AlVS4 (Cmmm)

The starting structure is that of SnO2 (P4_2/mnm), with Sn replaced by equal parts of Al and V and O replaced by S in one ordered arrangement.

PBEsol: plane-wave DFT (GPAW), gave the structure
SevenNet-0: machine-learned potential, relaxed for itself

Computing times, on virtual CPUs of a shared server
Method | k-points | One run
PBEsol (GPAW) | 7×7×12 | 4.2 min on 2 CPUs
SevenNet-0 | n/a | under 1 s on 1 CPU
One run is the wall time to compute the 6-atom cell from scratch, at fixed geometry with those k-points, plus any analysis of its bands, orbitals and charges, which differs between methods.

A machine-learned potential finds that this structure, once disturbed, distorts and gains at least 72 meV per atom. The density of states is a broadened average over interpolated bands, and can be 20% or more from the value at the Fermi level itself. The orbitals' densities at the program's own Fermi level add up to more than the PBEsol density of states. Two such values in three are over 10% too low, and some by half. The formation energy's elemental references include the S8 molecule.

Method | Formation energy (eV/atom) | Volume per atom (Å³) | Density of states at E_F (states/eV per atom)
PBEsol | −0.754 | 17.82 | 0.38
SevenNet-0 | −0.664 | 18.82 | n/a

It has no band gap in PBEsol, and the states at the Fermi level are mainly V d and S p.

At 0 K, SevenNet-0 finds it unstable, with imaginary vibration at the zone centre (down to 126i cm⁻¹).

data_AlVS4
_symmetry_space_group_name_H-M 'Cmmm'
_symmetry_Int_Tables_number 65
_cell_length_a 7.837
_cell_length_b 8.132
_cell_length_c 3.356
_cell_angle_alpha 90
_cell_angle_beta 90
_cell_angle_gamma 90
loop_
_atom_site_label
_atom_site_fract_x
_atom_site_fract_y
_atom_site_fract_z
Al1 0 0 0
S1 0.2014 0 0.5
S2 0 0.3039 0
V1 0 0.5 0.5